Relaxed structures: PtAu4Ag4

Films of PtAu4Ag4 were cut with (100) or (110) faces. Each has the bulk's composition, and bare surfaces. Indices refer to the conventional cell of the ordered crystal (I4/mmm). The in-plane lattice was held at the bulk's, and all atoms relaxed.

PtAu4Ag4 (I4/mmm), relaxed in r2SCAN+D3(BJ)-ATM:
{"group": "I4/mmm", "cell": {"a": 8.571, "c": 4.149}, "sites": [["Ag", "8h", 0.165, 0.165, 0.5], ["Au", "8i", 0, 0.3301, 0], ["Pt", "2a", 0, 0, 0]]}

The (100) surface of PtAu4Ag4 (I4/mmm), 8.5 Å film, relaxed in r2SCAN:
18
Lattice="8.5997 0 0 0 4.1646 0 0 0 20.1519" pbc="T T F"
Ag 2.912 0 6.547
Ag 5.688 0 6.547
Au 0 0 6.678
Au 1.484 2.082 7.825
Au 7.116 2.082 7.825
Pt 4.3 2.082 7.906
Au 0 0 9.446
Ag 2.871 0 9.352
Ag 5.729 0 9.352
Au 4.3 2.082 10.706
Ag 1.429 2.082 10.8
Ag 7.171 2.082 10.8
Pt 0 0 12.246
Au 2.816 0 12.327
Au 5.784 0 12.327
Au 4.3 2.082 13.474
Ag 1.388 2.082 13.605
Ag 7.212 2.082 13.605

The (100) surface of PtAu4Ag4 (I4/mmm), 8.5 Å film, relaxed in PBEsol:
18
Lattice="8.5131 0 0 0 4.1131 0 0 0 20.1519" pbc="T T F"
Ag 2.875 0 6.591
Ag 5.638 0 6.591
Au 0 0 6.687
Au 1.458 2.057 7.865
Pt 4.257 2.057 7.932
Au 7.056 2.057 7.865
Au 0 0 9.435
Ag 2.842 0 9.363
Ag 5.671 0 9.363
Au 4.257 2.057 10.717
Ag 1.414 2.057 10.789
Ag 7.099 2.057 10.789
Pt 0 0 12.22
Au 2.799 0 12.287
Au 5.714 0 12.287
Au 4.257 2.057 13.465
Ag 1.381 2.057 13.561
Ag 7.132 2.057 13.561

The (110) surface of PtAu4Ag4 (I4/mmm), 12.1 Å film, relaxed in r2SCAN:
18
Lattice="4.1646 0 0 -2.0823 6.0809 0 0 0 23.0203" pbc="T T F"
Ag 0 0 6.456
Au 2.082 2.015 6.526
Au 0 4.066 6.526
Pt 2.082 0 8.472
Ag 0 1.991 8.476
Ag 2.082 4.089 8.476
Ag 0 0 10.478
Au 2.082 2.008 10.478
Au 0 4.073 10.478
Ag 2.082 0 12.542
Au 0 2.008 12.542
Au 2.082 4.073 12.542
Pt 0 0 14.548
Ag 2.082 1.991 14.544
Ag 0 4.089 14.544
Au 0 2.015 16.495
Au 2.082 4.066 16.495
Ag 2.082 0 16.564

The (110) surface of PtAu4Ag4 (I4/mmm), 12.1 Å film, relaxed in PBEsol:
18
Lattice="4.1131 0 0 -2.0566 6.0197 0 0 0 23.0203" pbc="T T F"
Ag 0 0 6.508
Au 2.057 2.003 6.567
Au 0 4.016 6.567
Pt 2.057 0 8.495
Ag 0 1.975 8.507
Ag 2.057 4.045 8.507
Ag 0 0 10.49
Au 2.057 1.99 10.492
Au 0 4.029 10.492
Ag 2.057 0 12.53
Au 0 1.99 12.529
Au 2.057 4.029 12.529
Pt 0 0 14.525
Ag 2.057 1.975 14.513
Ag 0 4.045 14.513
Ag 2.057 0 16.513
Au 0 2.003 16.454
Au 2.057 4.016 16.454

The (110) surface of PtAu4Ag4 (I4/mmm), 12.1 Å film, relaxed in r2SCAN+D3(BJ)-ATM:
18
Lattice="4.1492 0 0 -2.0746 6.0606 0 0 0 23.0203" pbc="T T F"
Ag 0 0 6.466
Au 2.075 2.009 6.533
Au 0 4.051 6.533
Pt 2.075 0 8.48
Ag 0 1.986 8.486
Ag 2.075 4.074 8.486
Ag 0 0 10.482
Au 2.075 2.001 10.482
Au 0 4.059 10.482
Ag 2.075 0 12.539
Au 0 2.001 12.538
Au 2.075 4.059 12.538
Pt 0 0 14.54
Ag 2.075 1.986 14.534
Ag 0 4.074 14.534
Au 0 2.009 16.488
Au 2.075 4.051 16.488
Ag 2.075 0 16.554
